Relaxed structures: TlTeS

In TlTeS, a fraction x of the Tl atoms was replaced by Ga. Every composition used one cell of 12 atoms with 4 of these sites, and the atoms and the lattice relaxed.

TlTeS (P1), relaxed in HSE06 (our DFT code):
12
Lattice="2.6137 -2.8332 -6.136 2.7789 -4.1712 6.1805 -3.8641 -6.8751 0.1009" pbc="T T T"
Tl 1.021 -7.364 -4.221
Te 0.562 -4.084 -3.723
S -1.276 -7.719 -2.099
Te 2.227 -3.128 -1.698
Tl 0.03 -0.043 -0.004
Tl 0.794 -6.983 0.069
S 0.752 -2.878 0.147
S 1.517 -9.817 0.22
Tl 3.036 -4.595 1.887
Te -1.287 -8.19 2.486
S 0.738 -4.951 4.009
Te 0.378 -7.235 4.511

TlTeS (P1), relaxed in PBEsol (GPAW):
12
Lattice="2.3673 -2.7567 -5.8165 2.6059 -3.8893 5.8195 -3.7633 -6.6788 -0.0204" pbc="T T T"
Tl 0.869 -7.305 -4.183
Te 0.287 -4.128 -3.561
S -1.343 -7.437 -2.137
Te 2.154 -3.072 -1.517
Tl 0.637 -6.495 -0.217
S 1.213 -9.233 0.352
S 0.608 -2.571 0.36
Tl 2.87 -4.532 1.645
Te -1.476 -8.034 2.247
S 0.658 -4.664 3.691
Te 0.392 -6.977 4.291
Tl -1.126 -10.401 5.591

TlTeS (P1), relaxed in N12 (VASP):
12
Lattice="2.5623 -2.7904 -6.0366 2.73 -4.1523 6.1031 -3.8081 -6.8271 0.1165" pbc="T T T"
Tl 1.004 -7.308 -4.152
Te 0.519 -4.072 -3.675
S -1.265 -7.647 -2.051
Te 2.208 -3.098 -1.663
Tl 0.77 -6.896 0.1
Tl -3.78 -6.839 0.125
S 0.726 -2.846 0.177
S 1.468 -9.731 0.269
Tl 2.992 -4.576 1.86
Te -1.301 -8.166 2.453
S 0.723 -4.914 3.961
Te 0.388 -7.192 4.465

TlGa3Te4S4 (P1), relaxed in PBEsol (GPAW):
12
Lattice="2.3522 -2.3549 -5.4329 2.5312 -3.5566 5.5281 -4.097 -6.2687 0.088" pbc="T T T"
Ga 0.735 -6.64 -3.584
Te 0.348 -3.775 -3.372
S -1.244 -6.62 -1.751
Te -1.584 -9.072 -1.338
Tl 0.559 -11.503 0.208
Ga -0.061 -6.153 0.25
S 0.656 -2.29 0.332
S 1.128 -8.294 0.454
Ga 1.699 -4.455 1.164
Te -1.653 -7.622 2.172
S 0.492 -4.187 3.346
Te 0.502 -6.568 4.068

TlGa3Te4S4 (P1), relaxed in r2SCAN (our DFT code):
12
Lattice="2.4814 -2.4353 -5.5572 2.6879 -3.7645 5.6996 -4.2024 -6.4634 0.1334" pbc="T T T"
Ga 0.888 -6.807 -3.649
Te 0.407 -3.903 -3.397
S -1.131 -6.985 -1.678
Te -1.597 -9.37 -1.322
Ga -0.022 -6.477 0.347
S 0.898 -2.45 0.347
Tl 0.579 -11.982 0.399
S 1.345 -8.581 0.515
Ga 1.794 -4.757 1.167
Te -1.635 -7.866 2.234
S 0.585 -4.374 3.365
Te 0.458 -6.652 4.226

TlGa3Te4S4 (P1), relaxed in N12 (VASP):
12
Lattice="2.4628 -2.4269 -5.5568 2.6019 -3.7614 5.6741 -4.0546 -6.3971 0.1663" pbc="T T T"
Te 0.507 -3.788 -3.311
S -1.29 -6.91 -1.563
Te 2.379 -2.862 -1.34
Ga 0.008 -6.488 0.338
Tl 0.954 -12.018 0.416
S 1.286 -8.566 0.432
S 0.659 -2.522 0.378
Ga 1.913 -4.803 1.189
Ga -1.285 -4.256 1.682
Te -1.62 -7.72 2.303
S 0.675 -4.345 3.34
Te 0.34 -6.591 4.149
